Relaxed structures: TiGe2

Shear strain was applied to TiGe2 between [001] and [010]. The strain is the decrease of the right angle between them, in hundredths of a radian. Only the atoms relaxed in the strained cells.

TiGe2 (Fddd), +1.5% shear strain between [001] and [010], relaxed in PBEsol (GPAW):
{"group": "C2/c", "cell": {"a": 8.525, "b": 4.994, "c": 6.058, "beta": 133.85}, "sites": [["Ge", "8f", 0.1684, 0.3758, 0.75], ["Ti", "4e", 0, 0.1234, 0.25]]}

TiGe2 (Fddd), +3% shear strain between [001] and [010], relaxed in PBEsol (GPAW):
{"group": "C2/c", "cell": {"a": 8.526, "b": 4.994, "c": 6.013, "beta": 133.41}, "sites": [["Ge", "8f", 0.1683, 0.3767, 0.7499], ["Ti", "4e", 0, 0.1219, 0.25]]}

TiGe2 (Fddd), +4.5% shear strain between [001] and [010], relaxed in PBEsol (GPAW):
{"group": "C2/c", "cell": {"a": 8.527, "b": 4.994, "c": 5.967, "beta": 132.97}, "sites": [["Ge", "8f", 0.1683, 0.3776, 0.7499], ["Ti", "4e", 0, 0.1204, 0.25]]}
